Relaxed structures: HfWC2

The Hf and W atoms of HfWC2 were arranged in different patterns on the sites that they share. All patterns used one cell of 16 atoms with 8 of these sites, and the atoms and the lattice relaxed.

HfWC2 (Imma), unstable to distortion according to a learned potential, relaxed in PBE (VASP):
{"group": "Imma", "cell": {"a": 6.348, "b": 8.996, "c": 6.358}, "sites": [["C", "4e", 0, 0.25, 0.5093], ["C", "4e", 0, 0.25, 0.9928], ["C", "8g", 0.25, 0.0046, 0.75], ["Hf", "4a", 0, 0, 0], ["Hf", "4c", 0.25, 0.25, 0.25], ["W", "4b", 0, 0, 0.5], ["W", "4d", 0.25, 0.25, 0.75]]}

HfWC2 (Fd-3m), relaxed in PBE (VASP):
{"group": "Fd-3m", "origin": 2, "cell": {"a": 8.989}, "sites": [["C", "32e", 0.0041, 0.0041, 0.7459], ["Hf", "16c", 0, 0, 0], ["W", "16d", 0, 0, 0.5]]}
